Relaxed structures: Ca4IrO6

In Ca4IrO6, one O atom in 24 was replaced by C, Si or Ge. All runs used one cell of 44 atoms, in which the atoms and the lattice relaxed.

C substituting for O in Ca4IrO6 (R-3c), 1 in 24, spin-polarized, relaxed in r2SCAN:
44
Lattice="4.6479 -2.6285 7.4603 -4.7235 -2.6787 7.4893 -0.0059 -5.3792 -7.5009" pbc="T T T"
Ca 0.05 -5.484 -4.801
O 1.583 -5.578 -3.065
O -1.027 -6.618 -3.047
C -0.649 -3.857 -3.03
Ir -0.107 -5.138 -2.004
O 0.551 -6.836 -0.743
O -1.669 -5.093 -0.705
O 1.012 -4.086 -0.71
Ca 1.632 -8.218 0.908
Ca -0.044 -5.36 0.923
Ca 1.696 -2.419 0.904
Ca -3.443 -5.389 0.952
O -3.042 -7.801 1.147
O 3.608 -6.743 1.134
O -0.603 -1.577 1.165
O 0.997 -6.67 2.524
O 0.632 -3.819 2.548
O -1.669 -5.534 2.564
Ca 2.85 -5.041 2.66
Ca -1.326 -8.019 2.769
Ca -1.705 -2.925 2.81
Ir 0.002 -5.351 3.73
Ca 1.522 -7.842 4.646
Ca -2.841 -5.521 4.694
Ca 1.231 -2.648 4.71
O -0.692 -6.881 4.902
O 1.656 -5.192 4.914
O -1.021 -4.016 4.935
O 0.53 -9.166 6.266
O -3.651 -3.972 6.303
O 2.981 -2.893 6.29
Ca -1.79 -8.295 6.515
Ca -0.03 -5.36 6.542
Ca -1.687 -2.402 6.549
Ca 3.265 -5.242 6.678
Ir -4.71 -2.689 7.474
O -1.141 -6.605 8.137
O 1.583 -5.594 8.199
O -0.598 -3.792 8.192
Ir -0.069 -5.345 9.354
O 0.486 -6.909 10.505
O -1.726 -5.051 10.509
O 1.003 -4.093 10.546
Ca -0.106 -5.369 12.145

C substituting for O in Ca4IrO6 (R-3c), 1 in 24, spin-polarized, relaxed in PBEsol:
44
Lattice="4.6061 -2.6293 7.4227 -4.6766 -2.67 7.4522 0 -5.3519 -7.4565" pbc="T T T"
Ca 0.035 -5.457 -4.76
O -1.019 -6.607 -3.021
O 1.577 -5.573 -3.049
C -0.647 -3.833 -3.016
Ir -0.099 -5.133 -1.981
O 0.561 -6.81 -0.73
O -1.657 -5.072 -0.687
O 1.014 -4.063 -0.702
Ca 1.621 -8.19 0.908
Ca -0.031 -5.337 0.921
Ca 1.685 -2.413 0.902
Ca -3.402 -5.367 0.951
O -3.018 -7.766 1.146
O 3.579 -6.711 1.134
O -0.599 -1.578 1.166
O 0.993 -6.648 2.527
O 0.638 -3.811 2.54
O -1.648 -5.526 2.553
Ca 2.861 -5.028 2.66
Ca -1.32 -7.984 2.762
Ca -1.692 -2.921 2.793
Ir 0.013 -5.338 3.713
Ca 1.523 -7.815 4.639
Ca -2.836 -5.497 4.667
Ca 1.226 -2.64 4.682
O -0.68 -6.854 4.88
O 1.657 -5.177 4.89
O -1.002 -4.01 4.898
O 0.526 -9.131 6.239
O -3.617 -3.962 6.271
O 2.954 -2.897 6.263
Ca -1.759 -8.255 6.486
Ca -0.023 -5.337 6.511
Ca -1.677 -2.404 6.517
Ca 3.253 -5.243 6.639
Ir -4.67 -2.683 7.441
O -1.109 -6.587 8.104
O -0.607 -3.774 8.138
O 1.577 -5.581 8.16
Ir -0.064 -5.323 9.307
O 0.509 -6.884 10.463
O -1.707 -5.029 10.455
O 0.985 -4.069 10.483
Ca -0.097 -5.354 12.084

Si substituting for O in Ca4IrO6 (R-3c), 1 in 24, spin-polarized, relaxed in r2SCAN:
44
Lattice="4.5117 -2.6643 7.6158 -4.7573 -2.8633 7.6957 -0.0509 -5.3441 -7.5888" pbc="T T T"
Ca -0.058 -5.316 -4.801
O -1.065 -6.648 -3.067
O 1.474 -5.32 -3.083
Ir -0.264 -5.135 -1.905
O 0.546 -6.924 -0.698
O -1.85 -5.324 -0.578
O 0.815 -4.08 -0.491
Ca -1.218 -2.754 -0.372
Ir -0.008 -0.044 -0.036
Ca 1.531 -8.291 0.962
Ca -3.525 -5.508 0.992
Ca -0.187 -5.522 0.99
O 3.382 -6.713 1.105
O -3.175 -7.845 1.275
O -0.542 -1.548 1.353
Ca 2.671 -4.883 2.264
O 0.551 -3.974 2.646
O 0.847 -6.828 2.657
O -1.697 -5.594 2.773
Ca -1.455 -8.15 2.936
Ca -1.705 -2.984 2.983
Ir -0.013 -5.506 3.871
Si 3.273 -6.115 4.617
Ca 1.095 -2.549 4.79
Ca 1.281 -8.188 4.918
Ca -2.886 -5.727 4.86
O -0.777 -6.959 5.088
O -0.917 -4.116 5.08
O 1.736 -5.737 5.155
O 0.19 -9.416 6.424
O 2.868 -3.221 6.406
O -3.594 -4.143 6.481
Ca -1.979 -8.4 6.685
Ca -0.015 -5.452 6.735
Ca -1.716 -2.521 6.73
O -1.172 -6.701 8.198
O -0.675 -3.893 8.413
O 1.493 -5.655 8.503
Ca -3.066 -5.143 8.566
Ir -0.194 -5.475 9.588
O 0.318 -7.079 10.671
O -1.891 -5.218 10.715
O 0.775 -4.298 10.893
Ca -0.329 -5.71 12.441

Si substituting for O in Ca4IrO6 (R-3c), 1 in 24, spin-polarized, relaxed in PBEsol:
44
Lattice="4.5036 -2.6573 7.5781 -4.7021 -2.8179 7.6432 -0.0408 -5.3105 -7.5502" pbc="T T T"
Ca -0.049 -5.273 -4.77
O -1.039 -6.599 -3.059
O 1.484 -5.299 -3.068
Ir -0.227 -5.111 -1.892
O 0.57 -6.866 -0.716
O -1.807 -5.272 -0.58
O 0.844 -4.051 -0.503
Ca -1.197 -2.739 -0.38
Ir -0.009 -0.042 -0.033
Ca 1.546 -8.24 0.965
Ca -0.158 -5.476 0.988
Ca -3.47 -5.445 0.985
O 3.404 -6.672 1.095
O -3.121 -7.779 1.252
O -0.541 -1.524 1.339
Ca 2.662 -4.873 2.258
O 0.883 -6.777 2.625
O 0.557 -3.917 2.607
O -1.666 -5.544 2.758
Ca -1.409 -8.076 2.918
Ca -1.677 -2.962 2.96
Ir 0.016 -5.454 3.848
Si 3.308 -6.065 4.58
Ca 1.101 -2.541 4.741
Ca -2.825 -5.668 4.843
Ca 1.319 -8.118 4.869
O -0.733 -6.918 5.065
O 1.748 -5.682 5.099
O -0.905 -4.073 5.058
O 0.255 -9.348 6.385
O 2.87 -3.199 6.39
O -3.568 -4.1 6.451
Ca -1.91 -8.322 6.632
Ca 0.017 -5.402 6.689
Ca -1.684 -2.497 6.683
O -1.131 -6.642 8.155
O 1.517 -5.63 8.449
O -0.646 -3.853 8.356
Ca -3.011 -5.094 8.531
Ir -0.165 -5.434 9.533
O 0.334 -7.045 10.62
O -1.848 -5.157 10.67
O 0.805 -4.263 10.815
Ca -0.29 -5.666 12.364

Ge substituting for O in Ca4IrO6 (R-3c), 1 in 24, spin-polarized, relaxed in r2SCAN:
44
Lattice="4.5199 -2.6652 7.6156 -4.8009 -2.8675 7.7174 -0.0353 -5.3077 -7.5846" pbc="T T T"
Ca -0.04 -5.32 -4.791
O -1.062 -6.629 -3.055
O 1.498 -5.324 -3.067
Ir -0.233 -5.149 -1.867
O 0.526 -6.9 -0.687
O -1.847 -5.295 -0.558
O 0.83 -4.077 -0.451
Ca -1.256 -2.753 -0.389
Ir -0.008 -0.047 -0.039
Ca 1.549 -8.256 0.972
Ca -3.553 -5.506 1.012
Ca -0.207 -5.5 1.015
O 3.394 -6.692 1.128
O -3.2 -7.836 1.313
O -0.551 -1.562 1.342
Ca 2.648 -4.842 2.231
O 0.87 -6.775 2.687
O 0.532 -3.96 2.711
O -1.716 -5.598 2.777
Ca -1.479 -8.133 2.959
Ca -1.744 -2.975 2.995
Ir -0.032 -5.501 3.897
Ge 3.365 -6.021 4.559
Ca 1.098 -2.579 4.799
Ca -2.899 -5.709 4.871
Ca 1.31 -8.13 4.951
O -0.801 -6.949 5.088
O -0.966 -4.136 5.091
O 1.656 -5.699 5.202
O 2.871 -3.191 6.391
O 0.195 -9.375 6.457
O -3.632 -4.141 6.479
Ca -1.995 -8.399 6.71
Ca -1.759 -2.521 6.742
Ca -0.041 -5.44 6.759
O -1.188 -6.69 8.21
O -0.704 -3.881 8.431
O 1.478 -5.613 8.518
Ca -3.107 -5.121 8.557
Ir -0.211 -5.46 9.6
O 0.337 -7.044 10.681
O -1.92 -5.243 10.708
O 0.747 -4.272 10.91
Ca -0.353 -5.69 12.456

Ge substituting for O in Ca4IrO6 (R-3c), 1 in 24, spin-polarized, relaxed in PBEsol:
44
Lattice="4.5175 -2.6606 7.5768 -4.7361 -2.8165 7.6572 -0.0263 -5.2761 -7.5434" pbc="T T T"
Ca -0.03 -5.279 -4.758
O 1.509 -5.311 -3.055
O -1.035 -6.574 -3.05
Ir -0.193 -5.123 -1.861
O 0.557 -6.853 -0.704
O -1.797 -5.235 -0.566
O 0.866 -4.05 -0.473
Ca -1.241 -2.744 -0.398
Ir -0.005 -0.043 -0.034
Ca 1.558 -8.211 0.987
Ca -0.169 -5.456 1.009
Ca -3.484 -5.431 1.005
O 3.432 -6.657 1.111
O -3.14 -7.769 1.278
O -0.554 -1.532 1.319
Ca 2.629 -4.849 2.229
O 0.919 -6.723 2.635
O 0.537 -3.892 2.645
O -1.678 -5.551 2.756
Ca -1.418 -8.055 2.943
Ca -1.707 -2.957 2.972
Ir 0.002 -5.44 3.867
Ge 3.414 -5.969 4.521
Ca 1.108 -2.575 4.745
Ca 1.349 -8.048 4.89
Ca -2.818 -5.649 4.854
O -0.75 -6.915 5.07
O 1.676 -5.629 5.142
O -0.954 -4.081 5.072
O 0.279 -9.309 6.416
O 2.889 -3.162 6.386
O -3.604 -4.093 6.454
Ca -1.913 -8.315 6.645
Ca -0.009 -5.391 6.704
Ca -1.711 -2.493 6.684
O -1.139 -6.633 8.17
O -0.675 -3.847 8.373
O 1.506 -5.595 8.457
Ca -3.047 -5.082 8.527
Ir -0.172 -5.421 9.543
O 0.381 -7.007 10.63
O -1.864 -5.184 10.668
O 0.789 -4.235 10.823
Ca -0.296 -5.643 12.371
